Relaxed structures: LaVO3

Biaxial strain was applied to LaVO3 in the (001) plane. Positive strain is tensile. The atoms and the rest of the lattice relaxed, so that the only stress is the imposed one.

LaVO3 (Pnma), spin-polarized, relaxed in PBE (VASP):
{"group": "Pnma", "cell": {"a": 5.593, "b": 7.883, "c": 5.547}, "sites": [["La", "4c", 0.036, 0.25, 0.9931], ["O", "4c", 0.0171, 0.75, 0.5766], ["O", "8d", 0.2144, 0.5405, 0.2144], ["V", "4b", 0, 0, 0.5]]}

LaVO3 (Pnma), -1% biaxial strain in the (001) plane, spin-polarized, relaxed in PBE (VASP):
{"group": "Pnma", "cell": {"a": 5.538, "b": 7.804, "c": 5.6}, "sites": [["La", "4c", 0.0317, 0.25, 0.9947], ["O", "4c", 0.0142, 0.75, 0.577], ["O", "8d", 0.216, 0.5405, 0.2169], ["V", "4b", 0, 0, 0.5]]}

LaVO3 (Pnma), -0.5% biaxial strain in the (001) plane, spin-polarized, relaxed in PBE (VASP):
{"group": "Pnma", "cell": {"a": 5.566, "b": 7.844, "c": 5.574}, "sites": [["La", "4c", 0.0338, 0.25, 0.9939], ["O", "4c", 0.0158, 0.75, 0.5768], ["O", "8d", 0.2153, 0.5405, 0.2156], ["V", "4b", 0, 0, 0.5]]}

LaVO3 (Pnma), +0.5% biaxial strain in the (001) plane, spin-polarized, relaxed in PBE (VASP):
{"group": "Pnma", "cell": {"a": 5.622, "b": 7.923, "c": 5.52}, "sites": [["La", "4c", 0.0383, 0.25, 0.9922], ["O", "4c", 0.0184, 0.75, 0.5763], ["O", "8d", 0.2133, 0.5405, 0.2132], ["V", "4b", 0, 0, 0.5]]}

LaVO3 (Pnma), +1% biaxial strain in the (001) plane, spin-polarized, relaxed in PBE (VASP):
{"group": "Pnma", "cell": {"a": 5.65, "b": 7.962, "c": 5.494}, "sites": [["La", "4c", 0.0404, 0.25, 0.9912], ["O", "4c", 0.0194, 0.75, 0.5761], ["O", "8d", 0.2126, 0.5406, 0.2122], ["V", "4b", 0, 0, 0.5]]}

LaVO3 (Pnma), +1% biaxial strain in the (001) plane, other dimensions held, spin-polarized, relaxed in PBE (VASP):
{"group": "Pnma", "cell": {"a": 5.65, "b": 7.962, "c": 5.547}, "sites": [["La", "4c", 0.0394, 0.25, 0.9919], ["O", "4c", 0.0201, 0.75, 0.5778], ["O", "8d", 0.213, 0.5412, 0.2132], ["V", "4b", 0, 0, 0.5]]}
